Relaxed structures: BeZn3Se4

Biaxial strain was applied to BeZn3Se4 in the (010) plane. Positive strain is tensile. Indices refer to the conventional cell of the ordered crystal (Pm). On the hexagonal axes of the simpler crystal in which Be and Zn aren't told apart, (010) is of the type {11-20}. The atoms and the rest of the lattice relaxed, so that the only stress is the imposed one.

BeZn3Se4 (Pm), +0.8% biaxial strain in the (010) plane, relaxed in r2SCAN:
{"group": "Pm", "cell": {"a": 6.483, "b": 3.882, "c": 6.839, "beta": 90.03}, "sites": [["Be", "1b", 0.5002, 0.5, 0.8341], ["Se", "1a", 0.1208, 0, 0.3373], ["Se", "1a", 0.6152, 0, 0.6824], ["Se", "1b", 0.1503, 0.5, 0.8336], ["Se", "1b", 0.6198, 0.5, 0.1456], ["Zn", "1a", 0.4991, 0, 0.3342], ["Zn", "1a", 0.9965, 0, 0.6734], ["Zn", "1b", 0.9982, 0.5, 0.1595]]}

BeZn3Se4 (Pm), +0.8% biaxial strain in the (010) plane, relaxed in PBEsol:
{"group": "Pm", "cell": {"a": 6.444, "b": 3.857, "c": 6.796, "beta": 90.03}, "sites": [["Be", "1b", 0.5006, 0.5, 0.8336], ["Se", "1a", 0.1208, 0, 0.3376], ["Se", "1a", 0.6147, 0, 0.6828], ["Se", "1b", 0.1509, 0.5, 0.8335], ["Se", "1b", 0.6197, 0.5, 0.145], ["Zn", "1a", 0.4993, 0, 0.3344], ["Zn", "1a", 0.9959, 0, 0.6738], ["Zn", "1b", 0.9981, 0.5, 0.1593]]}

BeZn3Se4 (Pm), +1.6% biaxial strain in the (010) plane, relaxed in r2SCAN:
{"group": "Pm", "cell": {"a": 6.535, "b": 3.861, "c": 6.893, "beta": 90.03}, "sites": [["Be", "1b", 0.5002, 0.5, 0.8338], ["Se", "1a", 0.1212, 0, 0.3388], ["Se", "1a", 0.6155, 0, 0.6809], ["Se", "1b", 0.1505, 0.5, 0.8354], ["Se", "1b", 0.6204, 0.5, 0.1443], ["Zn", "1a", 0.4982, 0, 0.3339], ["Zn", "1a", 0.9963, 0, 0.6733], ["Zn", "1b", 0.9977, 0.5, 0.1595]]}

BeZn3Se4 (Pm), +1.6% biaxial strain in the (010) plane, relaxed in PBEsol:
{"group": "Pm", "cell": {"a": 6.495, "b": 3.835, "c": 6.85, "beta": 90.03}, "sites": [["Be", "1b", 0.5004, 0.5, 0.8334], ["Se", "1a", 0.1213, 0, 0.3392], ["Se", "1a", 0.6151, 0, 0.6813], ["Se", "1b", 0.1511, 0.5, 0.8353], ["Se", "1b", 0.6204, 0.5, 0.1438], ["Zn", "1a", 0.4984, 0, 0.3342], ["Zn", "1a", 0.9957, 0, 0.6736], ["Zn", "1b", 0.9976, 0.5, 0.1593]]}

BeZn3Se4 (Pm), +2.4% biaxial strain in the (010) plane, relaxed in r2SCAN:
{"group": "Pm", "cell": {"a": 6.586, "b": 3.842, "c": 6.947, "beta": 90.03}, "sites": [["Be", "1b", 0.5002, 0.5, 0.8336], ["Se", "1a", 0.1216, 0, 0.3401], ["Se", "1a", 0.6158, 0, 0.6797], ["Se", "1b", 0.1506, 0.5, 0.8369], ["Se", "1b", 0.6209, 0.5, 0.1433], ["Zn", "1a", 0.4974, 0, 0.3337], ["Zn", "1a", 0.9962, 0, 0.6732], ["Zn", "1b", 0.9973, 0.5, 0.1595]]}

BeZn3Se4 (Pm), +2.4% biaxial strain in the (010) plane, relaxed in PBEsol:
{"group": "Pm", "cell": {"a": 6.546, "b": 3.816, "c": 6.904, "beta": 90.03}, "sites": [["Be", "1b", 0.5003, 0.5, 0.8332], ["Se", "1a", 0.1217, 0, 0.3405], ["Se", "1a", 0.6155, 0, 0.68], ["Se", "1b", 0.1512, 0.5, 0.8369], ["Se", "1b", 0.621, 0.5, 0.1427], ["Zn", "1a", 0.4976, 0, 0.3339], ["Zn", "1a", 0.9955, 0, 0.6735], ["Zn", "1b", 0.9971, 0.5, 0.1592]]}

BeZn3Se4 (Pm), +2.4% biaxial strain in the (010) plane, other dimensions held, relaxed in r2SCAN:
{"group": "Pm", "cell": {"a": 6.586, "b": 3.904, "c": 6.947, "beta": 90.03}, "sites": [["Be", "1b", 0.5, 0.5, 0.8343], ["Se", "1a", 0.121, 0, 0.3381], ["Se", "1a", 0.6156, 0, 0.6811], ["Se", "1b", 0.1497, 0.5, 0.8351], ["Se", "1b", 0.6203, 0.5, 0.1451], ["Zn", "1a", 0.4981, 0, 0.3335], ["Zn", "1a", 0.9971, 0, 0.6731], ["Zn", "1b", 0.9982, 0.5, 0.1599]]}

BeZn3Se4 (Pm), +2.4% biaxial strain in the (010) plane, other dimensions held, relaxed in PBEsol:
{"group": "Pm", "cell": {"a": 6.546, "b": 3.88, "c": 6.904, "beta": 90.03}, "sites": [["Be", "1b", 0.5003, 0.5, 0.8338], ["Se", "1a", 0.121, 0, 0.3384], ["Se", "1a", 0.6152, 0, 0.6815], ["Se", "1b", 0.1502, 0.5, 0.835], ["Se", "1b", 0.6203, 0.5, 0.1446], ["Zn", "1a", 0.4983, 0, 0.3337], ["Zn", "1a", 0.9966, 0, 0.6734], ["Zn", "1b", 0.9981, 0.5, 0.1597]]}
